Relaxed structures: Sn3Ge5SeTe7

In Sn3Ge5SeTe7, one Ge atom in 10 (site 5 of 5) was replaced by Al or Ga. All runs used one cell of 32 atoms, in which the atoms and the lattice relaxed.

Sn3Ge5SeTe7 (P1), relaxed in r2SCAN:
32
Lattice="0.0009 8.523 -0.0002 0.3729 4.2616 -7.887 -14.0221 -2.1323 -0.0069" pbc="T T T"
Ge -13.647 2.13 -7.825
Ge -13.647 6.391 -7.825
Te -8.566 6.391 -7.805
Te -8.565 10.653 -7.805
Sn -3.075 6.392 -6.888
Sn -3.075 10.653 -6.889
Te -12.125 4.26 -6.809
Te -12.124 8.522 -6.809
Sn -6.678 4.261 -5.897
Sn -6.677 8.522 -5.897
Te -1.434 4.262 -5.608
Te -1.433 8.523 -5.608
Sn -10.337 2.13 -4.855
Sn -10.337 6.391 -4.855
Te -5.014 2.13 -4.622
Te -5.014 6.391 -4.622
Ge 0.069 2.13 -3.701
Ge 0.069 6.392 -3.701
Te -8.656 4.261 -3.629
Te -8.656 8.522 -3.63
Ge -3.165 4.262 -2.894
Ge -3.165 8.524 -2.895
Te -12.375 2.129 -2.641
Te -12.375 6.391 -2.641
Ge -6.886 2.13 -1.926
Se -1.804 2.13 -1.936
Ge -6.885 6.391 -1.926
Se -1.803 6.392 -1.936
Ge -10.519 -0.001 -0.967
Ge -10.519 4.26 -0.967
Te -5.295 0 -0.912
Te -5.294 4.261 -0.912

Al substituting for Ge (site 5 of 5) in Sn3Ge5SeTe7 (P1), 1 in 10, relaxed in r2SCAN:
32
Lattice="0.0062 8.4958 -0.006 0.396 4.2533 -7.853 -13.9834 -2.1342 0.0351" pbc="T T T"
Te -8.467 6.371 -7.801
Ge 0.384 8.512 -7.775
Te -8.506 10.627 -7.756
Ge -13.571 2.11 -7.73
Sn -3.063 6.373 -6.885
Sn -3.093 10.626 -6.866
Te -12.045 4.269 -6.72
Te -12.033 8.477 -6.716
Sn -6.64 4.243 -5.856
Sn -6.637 8.494 -5.863
Te -1.399 4.236 -5.602
Te -1.425 8.512 -5.584
Sn -10.307 2.128 -4.794
Sn -10.258 6.366 -4.794
Te -4.967 6.376 -4.597
Te -5.015 2.13 -4.506
Ge 0.064 2.127 -3.703
Ge 0.055 6.381 -3.676
Te -8.554 4.186 -3.533
Te -8.556 8.552 -3.543
Ge -3.168 4.203 -2.867
Ge -3.159 8.479 -2.865
Te -12.334 2.122 -2.593
Te -12.299 6.358 -2.618
Al -6.9 2.121 -1.989
Se -1.779 2.118 -1.909
Ge -6.885 6.371 -1.921
Se -1.792 6.377 -1.878
Ge -10.486 0.006 -0.945
Te -5.312 0.037 -0.922
Ge -10.479 4.24 -0.945
Te -5.294 4.205 -0.935

Al substituting for Ge (site 5 of 5) in Sn3Ge5SeTe7 (P1), 1 in 10, relaxed in PBEsol:
32
Lattice="0.0016 8.439 -0.0181 0.4789 4.2361 -7.4299 -13.8988 -2.1124 0.1923" pbc="T T T"
Te -8.323 6.355 -7.191
Te -8.373 10.587 -7.169
Sn -2.99 6.334 -6.552
Sn -3.036 10.557 -6.581
Te -11.991 4.247 -6.142
Te -11.981 8.442 -6.148
Sn -6.536 4.23 -5.521
Sn -6.535 8.431 -5.544
Te -1.339 4.226 -5.193
Te -1.364 8.474 -5.181
Sn -10.134 6.322 -4.576
Sn -10.196 2.112 -4.548
Te -4.848 6.365 -4.161
Te -4.884 2.137 -4.103
Ge 0.148 2.113 -3.609
Ge 0.116 6.341 -3.602
Te -8.481 4.198 -3.173
Te -8.478 8.505 -3.181
Ge -3.079 4.155 -2.72
Ge -3.083 8.42 -2.713
Te -12.186 2.138 -2.257
Te -12.146 6.342 -2.285
Al -6.84 2.107 -1.875
Ge -6.834 6.327 -1.825
Se -1.66 2.144 -1.656
Se -1.678 6.371 -1.645
Ge -10.469 -0.006 -0.826
Ge -10.457 4.21 -0.828
Te -5.257 0.047 -0.721
Te -5.249 4.19 -0.743
Ge -0.1 4.191 -0.088
Ge -0.057 8.386 -0.101

Ga substituting for Ge (site 5 of 5) in Sn3Ge5SeTe7 (P1), 1 in 10, relaxed in r2SCAN:
32
Lattice="0.0006 8.4719 -0.0044 0.3846 4.2398 -7.8387 -14.0244 -2.119 0.0155" pbc="T T T"
Ge 0.379 4.23 -7.786
Ge 0.358 8.473 -7.763
Te -8.583 6.357 -7.699
Te -8.538 10.596 -7.729
Sn -3.142 10.594 -6.924
Sn -3.074 6.349 -6.847
Te -12.133 4.239 -6.723
Te -12.131 8.471 -6.719
Sn -6.682 4.235 -5.863
Sn -6.681 8.475 -5.87
Te -1.431 4.226 -5.582
Te -1.436 8.488 -5.571
Sn -10.309 6.353 -4.868
Sn -10.335 2.12 -4.817
Te -5.001 2.123 -4.592
Te -5.008 6.359 -4.579
Ge 0.073 2.111 -3.686
Ge 0.062 6.373 -3.714
Te -8.653 4.239 -3.589
Te -8.653 8.476 -3.596
Ge -3.151 4.236 -2.861
Ge -3.158 8.465 -2.853
Te -12.361 2.128 -2.602
Te -12.364 6.355 -2.614
Ga -6.929 2.118 -2.023
Se -1.782 2.12 -1.893
Ge -6.819 6.35 -1.871
Se -1.77 6.364 -1.905
Ge -10.532 0.016 -0.924
Te -5.242 -0.002 -0.864
Ge -10.531 4.213 -0.921
Te -5.238 4.239 -0.875

Ga substituting for Ge (site 5 of 5) in Sn3Ge5SeTe7 (P1), 1 in 10, relaxed in PBEsol:
32
Lattice="0.0042 8.4145 -0.008 0.4649 4.2147 -7.465 -13.9155 -2.1106 0.1616" pbc="T T T"
Te -8.411 6.31 -7.192
Te -8.389 10.525 -7.214
Sn -2.993 6.306 -6.565
Sn -3.06 10.525 -6.631
Te -12.031 4.209 -6.208
Te -12.021 8.411 -6.198
Sn -6.556 8.417 -5.569
Sn -6.558 4.21 -5.55
Te -1.349 4.199 -5.219
Te -1.361 8.433 -5.213
Sn -10.204 2.108 -4.57
Sn -10.163 6.302 -4.625
Te -4.856 2.106 -4.211
Te -4.872 6.319 -4.197
Ge 0.139 2.101 -3.602
Ge 0.107 6.331 -3.634
Te -8.538 8.408 -3.251
Te -8.537 4.214 -3.236
Ge -3.072 4.197 -2.737
Ge -3.08 8.423 -2.719
Te -12.192 2.111 -2.297
Te -12.185 6.303 -2.306
Ga -6.862 2.101 -1.901
Ge -6.802 6.304 -1.804
Se -1.687 2.107 -1.677
Se -1.677 6.323 -1.69
Ge -10.495 0.005 -0.838
Ge -10.482 4.191 -0.825
Te -5.206 0.003 -0.72
Te -5.199 4.2 -0.731
Ge -0.089 4.211 -0.052
Ge -0.052 8.395 -0.093
